Relaxed structures: CdZn4S5

In CdZn4S5, every Cd atom was replaced by Mg, Hg or Pb. Each began in the structure of CdZn4S5, and the atoms and the lattice relaxed within its symmetry.

MgZn4S5 (R3m), relaxed in PBEsol (VASP):
{"group": "R3m", "cell": {"a": 3.824, "c": 47.048}, "sites": [["Mg", "3a", 0, 0, 0.9999], ["S", "3a", 0, 0, 0.0846], ["S", "3a", 0, 0, 0.2155], ["S", "3a", 0, 0, 0.4833], ["S", "3a", 0, 0, 0.6858], ["S", "3a", 0, 0, 0.9478], ["Zn", "3a", 0, 0, 0.1339], ["Zn", "3a", 0, 0, 0.2648], ["Zn", "3a", 0, 0, 0.5327], ["Zn", "3a", 0, 0, 0.7351]]}

MgZn4S5 (R3m), held on the lattice of CdZn4S5, relaxed in PBEsol (VASP):
{"group": "R3m", "cell": {"a": 3.841, "c": 47.584}, "sites": [["Mg", "3a", 0, 0, 0.9999], ["S", "3a", 0, 0, 0.0847], ["S", "3a", 0, 0, 0.2156], ["S", "3a", 0, 0, 0.4833], ["S", "3a", 0, 0, 0.6859], ["S", "3a", 0, 0, 0.9478], ["Zn", "3a", 0, 0, 0.1338], ["Zn", "3a", 0, 0, 0.2647], ["Zn", "3a", 0, 0, 0.5326], ["Zn", "3a", 0, 0, 0.735]]}
